Orthorhombic Sr2CaCr2O7 from first principles

The starting structure is that of Ca3Mn2O7 (Cmcm), with Mn replaced by Cr, and the Ca on one of its sites replaced by Sr.

VASP relaxed the atoms and the lattice in PBE+U, with PBE PAW potentials (O, Ca_pv, Cr_pv, Sr_sv), a 520 eV cutoff, Gaussian smearing of 0.05 eV, U = 3.7 eV on Cr d and 4×4×4 k-points along the computed cell's own vectors. r2SCAN was run once at that geometry, with no U, from the same starting spins. Its potential for Cr has the 3p shell in the core. The spins are collinear and spin–orbit coupling is left out, so no moment has an orbital part. An atom's moment is the part within a sphere round it, so the atoms' moments needn't add up to the cell's. In a test, such moments on V to Ni lay typically 0.2 to 0.4 μB from measured ordered moments. In a test, a search of spin orders like the one below ended with antiparallel spins for three in four known antiferromagnets, and with parallel ones for seven in eight ferromagnets.

Computing times, on virtual CPUs of a shared Intel Xeon server
Method | k-points | Work | Runs | Total CPU time
PBE+U (VASP) | 4×4×4 | 1 cell of 24 atoms, relaxed | 7 | 8.5 h
r2SCAN (VASP) | 4×4×4 | 1 cell of 24 atoms, fixed geometry | 1 | 3.2 h
A total includes any relaxation, mostly from another method's geometry, and further runs for band edges, spin states, other properties or references, whose cells and meshes can differ.

The PBE+U formation energy is against the pure elements, each relaxed by the same method but with no U on Cr. It includes the fitted corrections of Wang et al. (2021) that the Materials Project uses: −0.687 eV for each O and −1.999 eV for each Cr. In a test on known compounds, such values lay typically 0.05 eV per atom from measured enthalpies, and over 0.18 in one case of ten. It doesn't show whether the crystal is stable against other compounds.

The crystal is orthorhombic (Cmcm). Its 24-atom cell in POSCAR format:
Sr2CaCr2O7
1.0
10.108 -2.7266 0
10.108 2.7266 0
0 0 5.4003
O Ca Cr Sr
14 2 4 4
Direct
0.9148 0.4682 0.75
0.5318 0.0852 0.75
0.0852 0.5318 0.25
0.4682 0.9148 0.25
0.5839 0.5839 0.5
0.4161 0.4161 0
0.4161 0.4161 0.5
0.5839 0.5839 0
0.1019 0.1019 0.5
0.8981 0.8981 0
0.196 0.804 0.25
0.804 0.196 0.75
0.1019 0.1019 0
0.8981 0.8981 0.5
0.7504 0.2496 0.25
0.2496 0.7504 0.75
0.3427 0.8468 0.25
0.1532 0.6573 0.25
0.6573 0.1532 0.75
0.8468 0.3427 0.75
0.5625 0.0696 0.25
0.9304 0.4375 0.25
0.0696 0.5625 0.75
0.4375 0.9304 0.75

Spin moments in μB, in the same order of atoms:
PBE+U: −0.01 0.01 0.01 −0.01 −0.03 0.03 0.03 −0.03 −0.04 0.04 0.00 0.00 −0.04 0.04 0.00 0.00 2.02 −2.02 −2.02 2.02 0.00 0.00 0.00 0.00
r2SCAN: 0.02 −0.02 −0.02 0.02 −0.05 0.05 0.05 −0.05 −0.06 0.06 0.00 0.00 −0.06 0.06 0.00 0.00 1.99 −1.99 −1.99 1.99 0.00 0.00 0.00 0.00

Net spin moment of the 24-atom cell: PBE+U gives 0.00 μB, r2SCAN gives 0.00 μB
Formation energy: PBE+U gives −2.693 eV/atom
Volume: PBE+U gives 12.40 Å³ per atom

In PBE+U the state given has antiparallel spins that cancel, and a gap at the computed k-points. Its spins started with sizes of 4 μB on Cr. The crystal was first relaxed from a start with parallel spins, and two other patterns of signs were then tried at that geometry. The lower lay 218 meV per atom of Cr below the first state, so it was relaxed in its turn and is the one given. The first had parallel spins, with a net moment of 8.00 μB for this cell. An order that wasn't tried may lie lower. The relaxation kept the symmetry of the atoms and their starting spins. Any distortions of under 0.02 Å were then averaged out.